FeMn3Ni3 (R3m)

FeMn3Ni3 was built from FePt3Ni3 (R3m; itself made from Ni by substitution) by replacing Pt by Mn.

Method
The geometry is from PBEsol (VASP, 500 eV cutoff) under symmetry constraints. Values from the machine-learned potential PET-OMat-S follow a separate relaxation.

Computing times, on virtual CPUs of a shared Intel Xeon server
Method | k-points | One run
PBEsol (VASP) | 15×15×15 | not given
r2SCAN (VASP) | 15×15×15 | not given
PET-OMat-S | n/a | under 1 s on 1 CPU
PBEsol+DMFT (w2dynamics) | 16×16×16 | 26 min on 16 CPUs
One run is the wall time to compute the 7-atom cell from scratch, at fixed geometry with those k-points, plus any analysis of its bands, orbitals and charges, which differs between methods. DMFT's k-points and times are for primitive cells, which can have fewer atoms, and one run covers its bands and all the iterations of its loop.

The properties listed below are for a state with no moment on Fe, Mn or Ni. The formation energy's elemental references include antiferromagnetic fcc Mn. The density of states is a broadened average over interpolated bands, and can be 20% or more from the value at the Fermi level itself. A review of the runs doubts the formation energy and density of states from r2SCAN (VASP), as a missing or small moment may come from starting with too little spin, or none.

Structure
The crystal is trigonal, R3m (No. 160, hexagonal axes), with a = 2.434 Å, c = 41.944 Å. Its sites are Fe 3a (0, 0, 0.5729); Ni 3a (0, 0, 0.9993), 3a (0, 0, 0.8574), 3a (0, 0, 0.7146); Mn 3a (0, 0, 0.2843), 3a (0, 0, 0.1419), 3a (0, 0, 0.4297).

Stability
At 0 K, PET-OMat-S finds no imaginary vibration at the zone centre.

Properties
Property | Method and value
Formation energy (eV/atom) | PBEsol gives 0.009, PET-OMat-S gives 0.017
Volume per atom (Å³) | PBEsol gives 10.25, PET-OMat-S gives 10.73
Bulk modulus (GPa) | PET-OMat-S gives 151
Density of states at E_F (states/eV per atom) | PBEsol gives 1.50

It has no band gap in PBEsol, and the states at the Fermi level are mainly Ni d and Mn d. Dynamical mean-field theory (PBEsol+DMFT in w2dynamics; U = 6.6 eV and J = 0.82 eV on Fe d; U = 6 eV and J = 0.76 eV on Mn d; U = 8.5 eV and J = 0.93 eV on Ni d) describes the paramagnet at 600 K. Such results depend on U and J. The paramagnet is a Fermi liquid. It has a mass enhancement of 1.7 and no large unscreened d moment.